Relaxed structures: MgZnSSe

The amount of Br in MgZnSSe was varied, by putting it in place of one Se atom (site 3 of 4) in cells of 32 and 16 atoms. In each cell the atoms and the lattice relaxed.

MgZnSSe (Pm), relaxed in HSE06 (VASP):
{"group": "Pm", "cell": {"a": 6.976, "b": 4.014, "c": 13.091, "beta": 90.27}, "sites": [["Mg", "1a", 0.3203, 0, 0.7456], ["Mg", "1a", 0.3206, 0, 0.2461], ["Mg", "1a", 0.6587, 0, 0.0022], ["Mg", "1b", 0.8444, 0.5, 0.2594], ["S", "1a", 0.323, 0, 0.0566], ["S", "1a", 0.3298, 0, 0.5574], ["S", "1b", 0.1631, 0.5, 0.8131], ["S", "1b", 0.1732, 0.5, 0.3167], ["Se", "1a", 0.6589, 0, 0.3186], ["Se", "1a", 0.6699, 0, 0.8074], ["Se", "1b", 0.8398, 0.5, 0.5626], ["Se", "1b", 0.8463, 0.5, 0.0645], ["Zn", "1a", 0.6572, 0, 0.5068], ["Zn", "1b", 0.173, 0.5, 0.9943], ["Zn", "1b", 0.1772, 0.5, 0.4969], ["Zn", "1b", 0.8445, 0.5, 0.7518]]}

Br substituting for Se (site 3 of 4) in MgZnSSe (Pm), 12.5% Br, relaxed in r2SCAN (VASP):
32
Lattice="0 -8.086 0 -6.979 4.043 0.0137 0.0261 -4.043 -13.0983" pbc="T T T"
Mg -4.548 -8.086 -13.068
Zn -1.189 -10.101 -13.004
Zn -1.189 -6.071 -13.004
S -1.101 -10.115 -10.638
S -1.101 -6.057 -10.638
Se -4.652 -8.086 -10.504
Se -4.65 -4.043 -10.549
Mg -2.169 -8.086 -9.774
Zn -5.873 -6.042 -9.836
Mg -2.204 -4.043 -9.762
Zn -5.873 -2.044 -9.836
S -2.261 -8.086 -7.292
Se -5.871 -6.032 -7.337
S -2.29 -4.043 -7.29
Se -5.871 -2.054 -7.337
Zn -4.577 0 -7.203
Zn -4.56 -4.043 -6.672
Zn -1.261 -6.048 -6.528
Zn -1.261 -2.038 -6.528
Se -4.587 -4.043 -4.182
S -1.23 -6.057 -4.138
S -1.23 -2.029 -4.138
Br -4.617 0 -4.139
Mg -5.942 -2.113 -3.322
Mg -5.942 2.113 -3.322
Mg -2.246 -4.043 -3.155
Mg -2.141 0 -3.142
Se -5.885 -2.021 -0.805
Se -5.885 2.021 -0.805
S -2.235 -4.043 -0.698
S -2.232 0 -0.713
Mg -4.573 0 0.009

Br substituting for Se (site 3 of 4) in MgZnSSe (Pm), 12.5% Br, relaxed in PBEsol (VASP):
32
Lattice="0 -8.0482 0 -6.9634 4.0241 0.0172 0.0327 -4.0241 -13.0538" pbc="T T T"
Zn -1.185 -10.055 -12.956
Mg -4.535 -8.048 -13.017
Zn -1.185 -6.041 -12.956
Mg -4.531 -4.024 -13.041
S -1.092 -10.066 -10.607
S -1.092 -6.031 -10.607
Se -4.643 -4.024 -10.498
Se -4.652 -8.048 -10.449
Zn -5.867 -6.012 -9.797
Zn -5.867 -2.036 -9.797
Mg -2.166 -8.048 -9.734
Mg -2.193 -4.024 -9.727
S -2.257 -8.048 -7.252
Se -5.859 -5.999 -7.308
S -2.275 -4.024 -7.258
Se -5.859 -2.049 -7.308
Zn -4.568 0 -7.157
Zn -4.535 -4.024 -6.653
Zn -1.254 -6.02 -6.507
Zn -1.254 -2.028 -6.507
Se -4.549 -4.024 -4.181
Br -4.586 0 -4.166
S -1.224 -6.027 -4.141
S -1.224 -2.022 -4.141
Mg -5.918 -2.102 -3.325
Mg -5.918 2.102 -3.325
Mg -2.222 -4.024 -3.126
Mg -2.123 0 -3.123
Se -5.89 -2.011 -0.803
Se -5.89 2.011 -0.803
S -2.224 -4.024 -0.674
S -2.219 0 -0.694

Br substituting for Se (site 3 of 4) in MgZnSSe (Pm), 12.5% Br, relaxed in HSE06 (VASP):
32
Lattice="0 -8.0945 0 -7.0383 4.0473 0.0142 0.0271 -4.0473 -13.1603" pbc="T T T"
Zn -1.202 -10.113 -13.067
Mg -4.592 -8.095 -13.146
Zn -1.202 -6.076 -13.067
S -1.119 -10.125 -10.691
S -1.119 -6.064 -10.691
Se -4.691 -8.095 -10.577
Se -4.683 -4.047 -10.611
Zn -5.933 -6.048 -9.877
Zn -5.933 -2.047 -9.877
Mg -2.2 -8.095 -9.816
Mg -2.227 -4.047 -9.798
Se -5.914 -6.04 -7.377
Se -5.914 -2.055 -7.377
S -2.28 -8.095 -7.336
S -2.307 -4.047 -7.327
Zn -4.607 0 -7.231
Zn -4.585 -4.047 -6.698
Zn -1.259 -6.057 -6.568
Zn -1.259 -2.038 -6.568
Se -4.617 -4.047 -4.183
S -1.226 -6.063 -4.147
S -1.226 -2.031 -4.147
Br -4.647 0 -4.123
Mg -5.992 -2.119 -3.332
Mg -5.992 2.119 -3.332
Mg -2.258 -4.047 -3.171
Mg -2.147 0 -3.158
Se -5.945 -2.022 -0.808
Se -5.945 2.022 -0.808
S -2.271 -4.047 -0.707
S -2.269 0 -0.724
Mg -4.618 0 0.002

Br substituting for Se (site 3 of 4) in MgZnSSe (Pm), 25% Br, relaxed in r2SCAN (VASP):
16
Lattice="0 -4.0741 0 7.0529 0 -0.0189 -0.0363 0 13.0813" pbc="T T T"
Mg 2.416 0 0.04
Zn 5.784 -2.037 0.082
S 5.916 -2.037 2.449
Se 2.321 0 2.605
Zn 1.061 -2.037 3.279
Mg 4.837 0 3.303
Zn 2.456 0 5.723
Se 1.111 -2.037 5.794
S 4.775 0 5.776
Zn 5.767 -2.037 6.515
S 5.749 -2.037 8.955
Br 2.363 0 8.961
Mg 0.953 -2.037 9.795
Mg 4.855 0 9.982
Se 1.056 -2.037 12.299
S 4.731 0 12.402

Br substituting for Se (site 3 of 4) in MgZnSSe (Pm), 25% Br, relaxed in PBEsol (VASP):
16
Lattice="0 -4.0653 0 7.0252 0 -0.0188 -0.0363 0 13.0252" pbc="T T T"
Mg 2.416 0 0.043
Zn 5.783 -2.033 0.082
S 5.903 -2.033 2.434
Se 2.308 0 2.618
Zn 1.055 -2.033 3.27
Mg 4.833 0 3.298
Zn 2.422 0 5.682
Se 1.078 -2.033 5.771
S 4.742 0 5.768
Zn 5.714 -2.033 6.497
S 5.717 -2.033 8.901
Br 2.371 0 8.877
Mg 0.959 -2.033 9.727
Mg 4.841 0 9.953
Se 1.052 -2.033 12.241
S 4.736 0 12.376

Br substituting for Se (site 3 of 4) in MgZnSSe (Pm), 25% Br, relaxed in HSE06 (VASP):
16
Lattice="0 -4.0901 0 7.0973 0 -0.0204 -0.0392 0 13.1622" pbc="T T T"
Mg 2.439 0 0.02
Zn 5.817 -2.045 0.075
S 5.951 -2.045 2.465
Se 2.349 0 2.596
Zn 1.076 -2.045 3.276
Mg 4.872 0 3.317
Se 1.117 -2.045 5.802
Zn 2.472 0 5.777
S 4.802 0 5.798
Zn 5.802 -2.045 6.559
S 5.784 -2.045 9.016
Br 2.363 0 9.053
Mg 0.94 -2.045 9.886
Mg 4.886 0 10.048
Se 1.06 -2.045 12.392
S 4.754 0 12.473
